Relaxed structures: AuAg2In

One point defect at a time was put into AuAg2In: Ag vacancy; Au vacancy. The perfect cell has 36 atoms. Its lattice was held, and the atoms relaxed.

AuAg2In (I4/mmm), relaxed in r2SCAN:
{"group": "I4/mmm", "cell": {"a": 4.111, "c": 8.687}, "sites": [["Ag", "4d", 0, 0.5, 0.25], ["Au", "2b", 0, 0, 0.5], ["In", "2a", 0, 0, 0]]}

AuAg2In (I4/mmm), relaxed in PBEsol:
{"group": "I4/mmm", "cell": {"a": 4.086, "c": 8.515}, "sites": [["Ag", "4d", 0, 0.5, 0.25], ["Au", "2b", 0, 0, 0.5], ["In", "2a", 0, 0, 0]]}

A neutral Ag vacancy in AuAg2In (I4/mmm), 36-atom cell, relaxed in r2SCAN:
{"group": "I-4m2", "cell": {"a": 12.334, "c": 8.687}, "sites": [["Ag", "2a", 0, 0, 0], ["Ag", "8g", 0.1629, 0.1629, 0.5], ["Ag", "8g", 0.1673, 0.1673, 0], ["Ag", "8i", 0, 0.3319, 0.4998], ["Ag", "8i", 0, 0.3335, 0.0038], ["Au", "2d", 0, 0.5, 0.75], ["Au", "8h", 0.1672, 0.3328, 0.25], ["Au", "8i", 0, 0.1675, 0.751], ["In", "2c", 0, 0.5, 0.25], ["In", "8h", 0.1665, 0.3335, 0.75], ["In", "8i", 0, 0.1608, 0.2569]]}

A neutral Ag vacancy in AuAg2In (I4/mmm), 36-atom cell, relaxed in PBEsol:
{"group": "I-4m2", "cell": {"a": 12.259, "c": 8.515}, "sites": [["Ag", "2a", 0, 0, 0], ["Ag", "8g", 0.164, 0.164, 0.5], ["Ag", "8g", 0.1667, 0.1667, 0], ["Ag", "8i", 0, 0.3323, 0.4997], ["Ag", "8i", 0, 0.3334, 0.0036], ["Au", "2d", 0, 0.5, 0.75], ["Au", "8h", 0.1673, 0.3327, 0.25], ["Au", "8i", 0, 0.1674, 0.7502], ["In", "2c", 0, 0.5, 0.25], ["In", "8h", 0.1664, 0.3336, 0.75], ["In", "8i", 0, 0.1609, 0.2574]]}

A neutral Au vacancy in AuAg2In (I4/mmm), 36-atom cell, relaxed in r2SCAN:
{"group": "I4/mmm", "cell": {"a": 12.334, "c": 8.687}, "sites": [["Ag", "4d", 0, 0.5, 0.25], ["Ag", "16k", 0.1666, 0.3334, 0.25], ["Ag", "16n", 0, 0.1652, 0.2507], ["Au", "8h", 0.1686, 0.1686, 0.5], ["Au", "8i", 0, 0.3298, 0], ["In", "2b", 0, 0, 0.5], ["In", "8h", 0.1609, 0.1609, 0], ["In", "8j", 0, 0.3349, 0.5]]}

A neutral Au vacancy in AuAg2In (I4/mmm), 36-atom cell, relaxed in PBEsol:
{"group": "I4/mmm", "cell": {"a": 12.259, "c": 8.515}, "sites": [["Ag", "4d", 0, 0.5, 0.25], ["Ag", "16k", 0.1668, 0.3332, 0.25], ["Ag", "16n", 0, 0.1654, 0.251], ["Au", "8h", 0.1685, 0.1685, 0.5], ["Au", "8i", 0, 0.3304, 0], ["In", "2b", 0, 0, 0.5], ["In", "8h", 0.1606, 0.1606, 0], ["In", "8j", 0, 0.3348, 0.5]]}
